Hf2Nb2WC5 (R3m)

The starting structure is that of Nb4WC5 (R-3m), with 1/2 of the Nb replaced by Hf in one ordered arrangement.

Our DFT code relaxed the cell in r2SCAN, with our DFT code's soft PAW datasets, plane waves to 500 eV, Gaussian smearing of 0.1 eV. A copy was also relaxed with PBEsol (our DFT code) and the machine-learned potential MACE-MPA-0.

Computing times, on virtual CPUs of a shared AMD EPYC server
Method | k-points | One run
r2SCAN (our DFT code) | 11×11×11 | 3.1 min on 1 CPU
r2SCAN (VASP) | 11×11×11 | not given
PBEsol (our DFT code) | 11×11×11 | 92 s on 1 CPU
TM (VASP) | 11×11×11 | not given
r2SCAN+SOC (our DFT code) | 11×11×11 | 2.6 min on 4 CPUs
HSE06 (our DFT code) | 10×10×10 | 72 s on 16 CPUs
HSE12s (our DFT code) | 10×10×10 | 76 s on 16 CPUs
MACE-MPA-0 | n/a | under 1 s on 1 CPU
PBEsol+DMFT (w2dynamics) | 12×12×12 | not given
One run is the wall time to compute the 10-atom cell from scratch, at fixed geometry with those k-points, plus any analysis of its bands, orbitals and charges, which differs between methods. DMFT's k-points and times are for primitive cells, which can have fewer atoms, and one run covers its bands and all the iterations of its loop.

The formation energy's elemental references include diamond-cubic C. The density of states is a broadened average over interpolated bands, and can be 20% or more from the value at the Fermi level itself. The k-mesh alone can make changes of about 3% in the density of states, so its trend here is hardly resolved.

{"space_group": "R3m (No. 160, hexagonal axes)", "abc_angstrom": [3.194, 3.194, 39.043], "angles": [90, 90, 120], "sites": [["C", "3a", 0, 0, 0.5983], ["C", "3a", 0, 0, 0.9978], ["C", "3a", 0, 0, 0.4008], ["C", "3a", 0, 0, 0.1991], ["C", "3a", 0, 0, 0.8038], ["Nb", "3a", 0, 0, 0.2981], ["Nb", "3a", 0, 0, 0.8993], ["Hf", "3a", 0, 0, 0.1019], ["Hf", "3a", 0, 0, 0.6992], ["W", "3a", 0, 0, 0.5014]]}

Formation energy (eV/atom): r2SCAN gives −0.716, PBEsol gives −0.648, MACE-MPA-0 gives −0.619
Volume per atom (Å³): r2SCAN gives 11.50, PBEsol gives 11.28, MACE-MPA-0 gives 11.61
Bulk modulus (GPa): MACE-MPA-0 gives 323
Density of states at E_F (states/eV per atom): r2SCAN gives 0.26, PBEsol gives 0.27

It has no band gap in r2SCAN, and the states at the Fermi level are mainly Nb d and W d. It has none in HSE06 or HSE12s either. Dynamical mean-field theory (PBEsol+DMFT in w2dynamics; U = 3 eV and J = 0.48 eV on Nb d) describes the paramagnet at 600 K. Such results depend on U and J. The paramagnet is a Fermi liquid. It has a mass enhancement of 1.0 and no large unscreened d moment.

At 0 K, PBEsol finds no imaginary vibration at the zone centre, though MACE-MPA-0 finds it unstable, with imaginary vibration in a supercell of 40 atoms (down to 43i cm⁻¹).